Relaxed structures: K2Se

One point defect at a time was put into K2Se: Se vacancy; Se interstitial; Cu interstitial. The perfect cell has 24 atoms. Its lattice was held, and the atoms relaxed.

A neutral Se vacancy in K2Se (Fm-3m), 24-atom cell, relaxed in LDA (VASP):
{"group": "Fm-3m", "cell": {"a": 14.933}, "sites": [["K", "32f", 0.1241, 0.1241, 0.3759], ["K", "32f", 0.128, 0.128, 0.128], ["Se", "4b", 0, 0, 0.5], ["Se", "24d", 0, 0.25, 0.25]]}

A neutral Se interstitial in K2Se (Fm-3m), 24-atom cell, relaxed in LDA (VASP):
{"group": "I4mm", "cell": {"a": 10.559, "c": 14.933}, "sites": [["K", "8d", 0, 0.2417, 0.6182], ["K", "8d", 0, 0.2461, 0.3632], ["K", "8d", 0, 0.2499, 0.8809], ["K", "8d", 0, 0.2749, 0.1365], ["Se", "2a", 0, 0, 0.0338], ["Se", "2a", 0, 0, 0.1968], ["Se", "2a", 0, 0, 0.4874], ["Se", "4b", 0, 0.5, 0.4954], ["Se", "8c", 0.2349, 0.2349, 0.7518]]}

A neutral Cu interstitial in K2Se (Fm-3m), 24-atom cell, relaxed in LDA (VASP):
25
Lattice="0 7.4663 7.4663 7.4663 0 7.4663 7.4663 7.4663 0" pbc="T T T"
K 6.269 5.687 1.951
K 1.911 1.896 2.086
Se 3.775 7.319 3.583
Se 3.758 0.14 3.871
K 1.847 5.561 5.43
K 5.571 5.546 5.572
K 9.378 5.821 5.627
K 5.49 9.372 5.637
K 5.699 1.932 5.663
K 9.247 9.426 5.691
Se 7.24 7.553 7.442
Se 3.752 3.741 7.472
Se 0.236 7.59 7.463
Se 11.178 4.121 7.852
K 8.251 4.919 8.65
K 9.314 9.165 9.292
K 13.037 9.307 9.277
K 9.525 13.075 9.34
K 5.363 5.735 9.466
Cu 10.938 5.734 9.465
K 5.633 9.48 9.483
Se 7.702 11.198 11.322
Se 14.706 11.177 11.284
K 9.481 9.367 13.099
K 13.1 13.218 13.211
